Hf4ZrCN4 (R3m)

The starting structure is that of HfN (Fm-3m), with 1/5 of the N replaced by C and 1/5 of the Hf replaced by Zr in one ordered arrangement.

The geometry is from PBE (VASP, 520 eV cutoff) under symmetry constraints. Values from the machine-learned potential PET-OMat-S follow a separate relaxation.

Computing times, on virtual CPUs of a shared server
Method | k-points | One run
PBE (VASP) | 11×11×11 | 3.4 min on 4 CPUs
LAK (VASP) | 11×11×11 | 3.5 min on 12 CPUs
PET-OMat-S | n/a | under 1 s on 1 CPU
One run is the wall time to compute the 10-atom cell from scratch, at fixed geometry with those k-points, plus any analysis of its bands, orbitals and charges, which differs between methods.

The formation energy's elemental references include diamond-cubic C. The density of states is a broadened average over interpolated bands, and can be 20% or more from the value at the Fermi level itself. The k-mesh alone can make changes of about 3% in the density of states, so its trend here is hardly resolved.

The crystal is trigonal (R3m). Its primitive cell in extended XYZ format, in Å:
10
Lattice="2.8025 -1.618 0 0 -3.2361 0 -0.9342 1.618 -13.1806" pbc="T T T"
C 0 0 -11.821
N 1.868 -3.236 -9.153
N 0.934 -1.618 -6.588
N 0 0 -3.967
N 1.868 -3.236 -1.427
Zr 1.868 -3.236 -13.17
Hf 0.934 -1.618 -10.548
Hf 0 0 -7.871
Hf 1.868 -3.236 -5.283
Hf 0.934 -1.618 -2.667

Formation energy (eV/atom): PBE gives −1.620, PET-OMat-S gives −1.665
Volume per atom (Å³): PBE gives 11.95, PET-OMat-S gives 11.95
Bulk modulus (GPa): PET-OMat-S gives 240
Density of states at E_F (states/eV per atom): PBE gives 0.31

It has no band gap in PBE, and the states at the Fermi level are mainly Hf d.

At 0 K, PET-OMat-S finds no imaginary vibration in a supercell of 40 atoms.